Monoclinic Ba3Al2TiO8 from first principles

The starting structure is that of SrLaAlO4 (I4mm), with La replaced by equal parts of Ba and Ti and Sr replaced by Ba in one ordered arrangement.

The geometry is from PBEsol (GPAW, 800 eV cutoff) under symmetry constraints. Single-point runs followed with r2SCAN (Quantum ESPRESSO). Values from the machine-learned potential MACE-MPA-0 follow a separate relaxation.

Computing times, on virtual CPUs of a shared server
Method | k-points | One run
PBEsol (GPAW) | 7×7×3 | 4.9 min on 8 CPUs
r2SCAN (Quantum ESPRESSO) | 7×7×3 | not given
MACE-MPA-0 | n/a | under 1 s on 1 CPU
One run is the wall time to compute the 14-atom cell from scratch, at fixed geometry with those k-points, plus any analysis of its bands, orbitals and charges, which differs between methods.

data_Ba3Al2TiO8
_symmetry_space_group_name_H-M 'Cm'
_symmetry_Int_Tables_number 8
_cell_length_a 14.274
_cell_length_b 3.825
_cell_length_c 7.865
_cell_angle_alpha 90
_cell_angle_beta 107.45
_cell_angle_gamma 90
loop_
_atom_site_label
_atom_site_fract_x
_atom_site_fract_y
_atom_site_fract_z
O1 0.8735 0 0.3352
O2 0.2389 0 0.1624
O3 0.4883 0 0.4655
O4 0.0339 0 0.2239
O5 0.8184 0 0.8561
O6 0.1433 0 0.5721
O7 0.4209 0 0.0534
O8 0.0055 0 0.835
Al1 0.9447 0 0.0032
Al2 0.0144 0 0.4423
Ti1 0.3683 0 0.2383
Ba1 0.6592 0 0.312
Ba2 0.6372 0 0.8211
Ba3 0.3535 0 0.6798

At 0 K, MACE-MPA-0 finds no imaginary vibration at the zone centre.

Property | PBEsol | MACE-MPA-0 | r2SCAN
Band gap (eV) | 2.34 | n/a | 2.78
Formation energy (eV/atom) | −2.833 | −2.921 | n/a
Volume per atom (Å³) | 14.63 | 15.59 | n/a
Bulk modulus (GPa) | n/a | 52 | n/a

In PBEsol the gap is nearly direct; the valence edge is mainly O p; the conduction edge is mainly Ti d. The force field rigid-ion Morse has no result, as it relaxes the parent to another structure.